Relaxed structures: FeCo2PdN

Shear strain was applied to FeCo2PdN between [110] and [001]. The strain is the decrease of the right angle between them, in hundredths of a radian. Only the atoms relaxed in the strained cells.

FeCo2PdN (P4/mmm), spin-polarized, relaxed in optB86b-vdW (VASP):
{"group": "P4/mmm", "cell": {"a": 3.762, "c": 3.843}, "sites": [["Co", "2e", 0, 0.5, 0.5], ["Fe", "1a", 0, 0, 0], ["N", "1b", 0, 0, 0.5], ["Pd", "1c", 0.5, 0.5, 0]]}

FeCo2PdN (P4/mmm), spin-polarized, relaxed in OFR2 (VASP):
{"group": "P4/mmm", "cell": {"a": 3.74, "c": 3.859}, "sites": [["Co", "2e", 0, 0.5, 0.5], ["Fe", "1a", 0, 0, 0], ["N", "1b", 0, 0, 0.5], ["Pd", "1c", 0.5, 0.5, 0]]}

FeCo2PdN (P4/mmm), spin-polarized, relaxed in HSE06 (our DFT code):
{"group": "P4/mmm", "cell": {"a": 3.83, "c": 3.922}, "sites": [["Co", "2e", 0, 0.5, 0.5], ["Fe", "1a", 0, 0, 0], ["N", "1b", 0, 0, 0.5], ["Pd", "1c", 0.5, 0.5, 0]]}

FeCo2PdN (P4/mmm), +1.12% shear strain between [110] and [001], spin-polarized, relaxed in r2SCAN (our DFT code):
{"group": "C2/m", "cell": {"a": 5.328, "b": 5.328, "c": 3.888, "beta": 90.64}, "sites": [["Co", "4f", 0.25, 0.25, 0.5], ["Fe", "2a", 0, 0, 0], ["N", "2c", 0, 0, 0.5], ["Pd", "2b", 0, 0.5, 0]]}

FeCo2PdN (P4/mmm), +1.12% shear strain between [110] and [001], spin-polarized, relaxed in PBEsol (our DFT code):
{"group": "C2/m", "cell": {"a": 5.285, "b": 5.285, "c": 3.806, "beta": 90.64}, "sites": [["Co", "4f", 0.25, 0.25, 0.5], ["Fe", "2a", 0, 0, 0], ["N", "2c", 0, 0, 0.5], ["Pd", "2b", 0, 0.5, 0]]}

FeCo2PdN (P4/mmm), +1.12% shear strain between [110] and [001], spin-polarized, relaxed in optB86b-vdW (VASP):
{"group": "C2/m", "cell": {"a": 5.32, "b": 5.32, "c": 3.844, "beta": 90.64}, "sites": [["Co", "4f", 0.25, 0.25, 0.5], ["Fe", "2a", 0, 0, 0], ["N", "2c", 0, 0, 0.5], ["Pd", "2b", 0, 0.5, 0]]}

FeCo2PdN (P4/mmm), +1.12% shear strain between [110] and [001], spin-polarized, relaxed in OFR2 (VASP):
{"group": "C2/m", "cell": {"a": 5.289, "b": 5.289, "c": 3.86, "beta": 90.64}, "sites": [["Co", "4f", 0.25, 0.25, 0.5], ["Fe", "2a", 0, 0, 0], ["N", "2c", 0, 0, 0.5], ["Pd", "2b", 0, 0.5, 0]]}

FeCo2PdN (P4/mmm), +1.12% shear strain between [110] and [001], spin-polarized, relaxed in HSE06 (our DFT code):
{"group": "C2/m", "cell": {"a": 5.416, "b": 5.416, "c": 3.922, "beta": 90.64}, "sites": [["Co", "4f", 0.25, 0.25, 0.5], ["Fe", "2a", 0, 0, 0], ["N", "2c", 0, 0, 0.5], ["Pd", "2b", 0, 0.5, 0]]}

FeCo2PdN (P4/mmm), +2.25% shear strain between [110] and [001], spin-polarized, relaxed in r2SCAN (our DFT code):
{"group": "C2/m", "cell": {"a": 5.328, "b": 5.328, "c": 3.888, "beta": 91.29}, "sites": [["Co", "4f", 0.25, 0.25, 0.5], ["Fe", "2a", 0, 0, 0], ["N", "2c", 0, 0, 0.5], ["Pd", "2b", 0, 0.5, 0]]}

FeCo2PdN (P4/mmm), +2.25% shear strain between [110] and [001], spin-polarized, relaxed in PBEsol (our DFT code):
{"group": "C2/m", "cell": {"a": 5.285, "b": 5.285, "c": 3.806, "beta": 91.29}, "sites": [["Co", "4f", 0.25, 0.25, 0.5], ["Fe", "2a", 0, 0, 0], ["N", "2c", 0, 0, 0.5], ["Pd", "2b", 0, 0.5, 0]]}

FeCo2PdN (P4/mmm), +2.25% shear strain between [110] and [001], spin-polarized, relaxed in optB86b-vdW (VASP):
{"group": "C2/m", "cell": {"a": 5.32, "b": 5.32, "c": 3.844, "beta": 91.29}, "sites": [["Co", "4f", 0.25, 0.25, 0.5], ["Fe", "2a", 0, 0, 0], ["N", "2c", 0, 0, 0.5], ["Pd", "2b", 0, 0.5, 0]]}

FeCo2PdN (P4/mmm), +2.25% shear strain between [110] and [001], spin-polarized, relaxed in OFR2 (VASP):
{"group": "C2/m", "cell": {"a": 5.289, "b": 5.289, "c": 3.86, "beta": 91.29}, "sites": [["Co", "4f", 0.25, 0.25, 0.5], ["Fe", "2a", 0, 0, 0], ["N", "2c", 0, 0, 0.5], ["Pd", "2b", 0, 0.5, 0]]}

FeCo2PdN (P4/mmm), +2.25% shear strain between [110] and [001], spin-polarized, relaxed in HSE06 (our DFT code):
{"group": "C2/m", "cell": {"a": 5.416, "b": 5.416, "c": 3.922, "beta": 91.29}, "sites": [["Co", "4f", 0.25, 0.25, 0.5], ["Fe", "2a", 0, 0, 0], ["N", "2c", 0, 0, 0.5], ["Pd", "2b", 0, 0.5, 0]]}

FeCo2PdN (P4/mmm), +3.38% shear strain between [110] and [001], spin-polarized, relaxed in r2SCAN (our DFT code):
{"group": "C2/m", "cell": {"a": 5.329, "b": 5.328, "c": 3.888, "beta": 91.94}, "sites": [["Co", "4f", 0.25, 0.25, 0.5], ["Fe", "2a", 0, 0, 0], ["N", "2c", 0, 0, 0.5], ["Pd", "2b", 0, 0.5, 0]]}

FeCo2PdN (P4/mmm), +3.38% shear strain between [110] and [001], spin-polarized, relaxed in PBEsol (our DFT code):
{"group": "C2/m", "cell": {"a": 5.286, "b": 5.285, "c": 3.807, "beta": 91.94}, "sites": [["Co", "4f", 0.25, 0.25, 0.5], ["Fe", "2a", 0, 0, 0], ["N", "2c", 0, 0, 0.5], ["Pd", "2b", 0, 0.5, 0]]}

FeCo2PdN (P4/mmm), +3.38% shear strain between [110] and [001], spin-polarized, relaxed in optB86b-vdW (VASP):
{"group": "C2/m", "cell": {"a": 5.32, "b": 5.32, "c": 3.844, "beta": 91.94}, "sites": [["Co", "4f", 0.25, 0.25, 0.5], ["Fe", "2a", 0, 0, 0], ["N", "2c", 0, 0, 0.5], ["Pd", "2b", 0, 0.5, 0]]}

FeCo2PdN (P4/mmm), +3.38% shear strain between [110] and [001], spin-polarized, relaxed in OFR2 (VASP):
{"group": "C2/m", "cell": {"a": 5.29, "b": 5.289, "c": 3.86, "beta": 91.94}, "sites": [["Co", "4f", 0.25, 0.25, 0.5], ["Fe", "2a", 0, 0, 0], ["N", "2c", 0, 0, 0.5], ["Pd", "2b", 0, 0.5, 0]]}

FeCo2PdN (P4/mmm), +3.38% shear strain between [110] and [001], spin-polarized, relaxed in HSE06 (our DFT code):
{"group": "C2/m", "cell": {"a": 5.417, "b": 5.416, "c": 3.923, "beta": 91.94}, "sites": [["Co", "4f", 0.25, 0.25, 0.5], ["Fe", "2a", 0, 0, 0], ["N", "2c", 0, 0, 0.5], ["Pd", "2b", 0, 0.5, 0]]}
